Computed properties of TaV3Pt8Ni4 (I222)

This crystal was built from TaPt2Ni (Pmmn; itself a constructed crystal) by relaxing it anew from a structure of space group I-4m2, then replacing 75% of the Ta by V in an ordered pattern.

The geometry is from r2SCAN (our DFT code, 500 eV cutoff) under symmetry constraints. Values from PBEsol (our DFT code) and the machine-learned potential MACE-MPA-0 follow a separate relaxation.

Computing times, on virtual CPUs of a shared AMD EPYC server
Method | k-points | One run
r2SCAN (our DFT code) | 7×7×7 | 2.8 min on 6 CPUs
r2SCAN (VASP) | 7×7×7 | not given
PBEsol (our DFT code) | 7×7×7 | 3.1 min on 4 CPUs
r2SCAN+rVV10 (our DFT code) | 7×7×7 | 2.5 min on 4 CPUs
MACE-MPA-0 | n/a | under 1 s on 1 CPU
PBEsol+DMFT (w2dynamics) | 8×8×8 | not given
One run is the wall time to compute the 16-atom cell from scratch, at fixed geometry with those k-points, plus any analysis of its bands, orbitals and charges, which differs between methods. DMFT's k-points and times are for primitive cells, which can have fewer atoms, and one run covers its bands and all the iterations of its loop.

r2SCAN tends to overstate a metal's moments. The spins were started parallel, and another order may lie lower.

{"space_group": "I222 (No. 23)", "abc_angstrom": [5.311, 7.842, 10.62], "angles": [90, 90, 90], "sites": [["Ni", "8k", 0.2517, 0.248, 0.1257], ["V", "4i", 0, 0, 0.2497], ["V", "2b", 0.5, 0, 0], ["Ta", "2d", 0, 0.5, 0], ["Pt", "4j", 0.5, 0, 0.2492], ["Pt", "2c", 0, 0, 0.5], ["Pt", "2a", 0, 0, 0], ["Pt", "8k", 0.2482, 0.2517, 0.3741]]}

Method | Formation energy (eV/atom) | Spin moment per atom (μB) | Volume per atom (Å³) | Bulk modulus (GPa)
r2SCAN | −0.482 | 0.13 | 13.82 | n/a
PBEsol | −0.470 | 0.03 | 13.57 | n/a
MACE-MPA-0 | −0.450 | n/a | 14.14 | 251

It has no band gap in r2SCAN, and the states at the Fermi level are mainly V d, Ni d and Pt d. The hybrid HSE06 in our DFT code has no result, as its electronic state failed the program's own checks. The hybrid HISS in our DFT code has no result, as its electronic state failed the program's own checks. Dynamical mean-field theory (PBEsol+DMFT in w2dynamics; U = 8.5 eV and J = 0.93 eV on Ni d; U = 4.9 eV and J = 0.64 eV on V d) describes the paramagnet at 600 K. Such results depend on U and J. The paramagnet is a Fermi liquid. It has a mass enhancement of 1.5 and no large unscreened d moment.

At 0 K, MACE-MPA-0 finds no imaginary vibration in a supercell of 32 atoms.